Relaxed structures: La2Sn2O7

In La2Sn2O7, one La atom in 8 was replaced by Ca or Ti. All runs used one cell of 44 atoms, in which the atoms and the lattice relaxed.

Ca substituting for La in La2Sn2O7 (Fd-3m), 1 in 8, spin-polarized, relaxed in r2SCAN:
{"group": "P2/m", "cell": {"a": 7.56, "b": 7.583, "c": 10.701, "beta": 90.33}, "sites": [["Ca", "1d", 0.5, 0, 0], ["La", "1a", 0, 0, 0], ["La", "1f", 0, 0.5, 0.5], ["La", "1h", 0.5, 0.5, 0.5], ["La", "4o", 0.2548, 0.2477, 0.7538], ["O", "2m", 0.2477, 0, 0.1726], ["O", "2m", 0.2509, 0, 0.5803], ["O", "2m", 0.255, 0, 0.8788], ["O", "2n", 0.2488, 0.5, 0.33], ["O", "2n", 0.25, 0.5, 0.9206], ["O", "2n", 0.2512, 0.5, 0.6267], ["O", "4o", 0.0436, 0.2955, 0.1251], ["O", "4o", 0.0447, 0.2046, 0.3751], ["O", "4o", 0.4526, 0.2982, 0.1257], ["O", "4o", 0.4539, 0.2052, 0.3754], ["Sn", "1b", 0, 0.5, 0], ["Sn", "1c", 0, 0, 0.5], ["Sn", "1e", 0.5, 0.5, 0], ["Sn", "1g", 0.5, 0, 0.5], ["Sn", "4o", 0.2489, 0.2497, 0.2498]]}

Ca substituting for La in La2Sn2O7 (Fd-3m), 1 in 8, spin-polarized, relaxed in PBEsol:
{"group": "P2/m", "cell": {"a": 7.539, "b": 7.562, "c": 10.667, "beta": 90.32}, "sites": [["Ca", "1d", 0.5, 0, 0], ["La", "1a", 0, 0, 0], ["La", "1f", 0, 0.5, 0.5], ["La", "1h", 0.5, 0.5, 0.5], ["La", "4o", 0.2547, 0.2478, 0.7537], ["O", "2m", 0.2468, 0, 0.1707], ["O", "2m", 0.2509, 0, 0.5824], ["O", "2m", 0.2543, 0, 0.8783], ["O", "2n", 0.2486, 0.5, 0.3321], ["O", "2n", 0.2499, 0.5, 0.9186], ["O", "2n", 0.2512, 0.5, 0.6266], ["O", "4o", 0.0413, 0.2935, 0.1251], ["O", "4o", 0.0427, 0.2069, 0.3752], ["O", "4o", 0.4549, 0.2962, 0.126], ["O", "4o", 0.4561, 0.2072, 0.3755], ["Sn", "1b", 0, 0.5, 0], ["Sn", "1c", 0, 0, 0.5], ["Sn", "1e", 0.5, 0.5, 0], ["Sn", "1g", 0.5, 0, 0.5], ["Sn", "4o", 0.2491, 0.2496, 0.2497]]}

Ca substituting for La in La2Sn2O7 (Fd-3m), 1 in 8, spin-polarized, relaxed in r2SCAN+D3(BJ)-ATM:
{"group": "P2/m", "cell": {"a": 7.545, "b": 7.567, "c": 10.682, "beta": 90.33}, "sites": [["Ca", "1d", 0.5, 0, 0], ["La", "1a", 0, 0, 0], ["La", "1f", 0, 0.5, 0.5], ["La", "1h", 0.5, 0.5, 0.5], ["La", "4o", 0.2547, 0.2476, 0.7537], ["O", "2m", 0.248, 0, 0.1722], ["O", "2m", 0.2509, 0, 0.5804], ["O", "2m", 0.2551, 0, 0.8789], ["O", "2n", 0.2488, 0.5, 0.3301], ["O", "2n", 0.25, 0.5, 0.9205], ["O", "2n", 0.2512, 0.5, 0.6268], ["O", "4o", 0.0435, 0.2954, 0.1251], ["O", "4o", 0.0446, 0.2047, 0.3751], ["O", "4o", 0.4527, 0.2979, 0.1257], ["O", "4o", 0.454, 0.2052, 0.3754], ["Sn", "1b", 0, 0.5, 0], ["Sn", "1c", 0, 0, 0.5], ["Sn", "1e", 0.5, 0.5, 0], ["Sn", "1g", 0.5, 0, 0.5], ["Sn", "4o", 0.249, 0.2496, 0.2498]]}

Ti substituting for La in La2Sn2O7 (Fd-3m), 1 in 8, spin-polarized, relaxed in r2SCAN:
44
Lattice="0.061 -5.3137 -5.2968 0.0108 -5.3763 5.3593 -10.6707 0.0718 0.0502" pbc="T T T"
O -2.178 -5.207 -5.175
O -5.002 -5.206 -5.085
La -6.581 -6.57 -3.914
Sn -9.296 -3.921 -3.925
Ti -3.68 -4.498 -3.757
O -10.615 -5.264 -3.041
O -2.877 -2.988 -2.863
O -2.66 -5.821 -2.681
O -4.791 -7.93 -2.602
O -7.952 -4.801 -2.603
O -10.195 -2.599 -2.607
O -7.862 -7.941 -2.524
O -5.176 -5.153 -2.215
Sn -3.982 -6.616 -1.25
La -1.307 -3.987 -1.305
Sn -6.648 -3.915 -1.29
La -9.284 -6.623 -1.229
La -6.487 -9.226 -1.124
O -2.528 -7.872 -0.567
O -8.022 -2.605 -0.392
O 0.053 -8.515 0.045
O -5.397 -7.34 0.003
O -0.034 -5.377 0.042
O -3.109 -5.287 0.044
O -0.015 -2.182 -0.029
O -8.378 -10.615 0.115
O -7.507 -5.255 0.057
O -5.318 -3.1 0.057
O -2.664 -2.644 0.461
O -7.973 -7.945 0.589
La -1.397 -6.78 1.314
Sn -1.304 -1.351 1.324
Sn -6.664 -6.579 1.423
La -9.311 -3.971 1.44
Sn -3.987 -3.967 1.381
O -5.325 -5.258 2.281
O -0.467 -2.716 2.644
O -8.036 -5.719 2.723
O -2.683 -4.918 2.702
O -5.939 -7.788 2.891
O -0.041 -5.398 3.209
La -4.042 -6.736 3.975
Sn -1.364 -4.03 4.019
Sn -9.311 -6.625 4.073

Ti substituting for La in La2Sn2O7 (Fd-3m), 1 in 8, spin-polarized, relaxed in PBEsol:
44
Lattice="0.0645 -5.3012 -5.2816 0.0123 -5.368 5.3483 -10.6469 0.0769 0.0521" pbc="T T T"
O -4.988 -5.188 -5.066
O -2.202 -5.178 -5.135
La -6.561 -6.555 -3.899
Sn -9.27 -3.91 -3.911
Ti -3.662 -4.499 -3.738
O -10.588 -5.25 -3.001
O -2.878 -2.989 -2.866
O -2.66 -5.789 -2.681
O -4.8 -7.908 -2.593
O -7.926 -4.815 -2.595
O -10.192 -2.589 -2.6
O -7.841 -7.919 -2.514
O -5.138 -5.122 -2.241
La -1.303 -3.986 -1.303
Sn -6.63 -3.903 -1.285
La -9.259 -6.608 -1.22
Sn -3.976 -6.601 -1.237
La -6.477 -9.208 -1.122
O -2.505 -7.84 -0.556
O -8.003 -2.599 -0.365
O -5.394 -7.338 0.003
O -0.032 -5.368 0.043
O -3.074 -5.275 0.049
O -0.012 -2.207 -0.034
O -8.329 -10.592 0.12
O 0.056 -8.481 0.05
O -7.508 -5.24 0.058
O -5.302 -3.072 0.06
O -2.658 -2.636 0.432
O -7.953 -7.927 0.572
La -1.383 -6.765 1.315
Sn -1.292 -1.357 1.318
Sn -6.651 -6.558 1.425
La -9.289 -3.956 1.435
Sn -3.975 -3.958 1.382
O -5.311 -5.243 2.304
O -0.439 -2.72 2.637
O -8.02 -5.676 2.718
O -2.677 -4.938 2.703
O -5.915 -7.749 2.907
O -0.044 -5.397 3.187
La -4.029 -6.717 3.977
Sn -1.359 -4.024 4.01
Sn -9.284 -6.612 4.065

Ti substituting for La in La2Sn2O7 (Fd-3m), 1 in 8, spin-polarized, relaxed in r2SCAN+D3(BJ)-ATM:
44
Lattice="0.0595 -5.3036 -5.2875 0.0096 -5.3648 5.3486 -10.6506 0.0691 0.0499" pbc="T T T"
O -2.176 -5.197 -5.167
O -4.995 -5.198 -5.075
La -6.571 -6.56 -3.909
Sn -9.279 -3.916 -3.919
Ti -3.677 -4.487 -3.751
O -10.598 -5.256 -3.036
O -2.875 -2.979 -2.858
O -2.658 -5.809 -2.676
O -4.785 -7.914 -2.598
O -7.94 -4.795 -2.599
O -10.177 -2.597 -2.603
O -7.849 -7.928 -2.521
O -5.169 -5.143 -2.209
La -1.306 -3.979 -1.304
Sn -6.634 -3.911 -1.289
La -9.269 -6.612 -1.228
Sn -3.977 -6.604 -1.247
La -6.478 -9.212 -1.123
O -2.525 -7.856 -0.566
O -8.008 -2.604 -0.392
O 0.052 -8.498 0.043
O -5.382 -7.333 0.008
O -0.036 -5.366 0.041
O -3.105 -5.275 0.043
O -0.015 -2.177 -0.029
O -8.365 -10.596 0.112
O -7.492 -5.248 0.054
O -5.309 -3.094 0.058
O -2.66 -2.638 0.46
O -7.959 -7.931 0.586
La -1.395 -6.765 1.313
Sn -1.303 -1.347 1.32
Sn -6.651 -6.569 1.419
La -9.294 -3.964 1.435
Sn -3.981 -3.959 1.378
O -5.316 -5.248 2.277
O -0.467 -2.71 2.638
O -8.021 -5.709 2.717
O -2.679 -4.909 2.696
O -5.928 -7.775 2.884
O -0.042 -5.387 3.201
La -4.034 -6.722 3.967
Sn -1.362 -4.021 4.01
Sn -9.294 -6.614 4.063
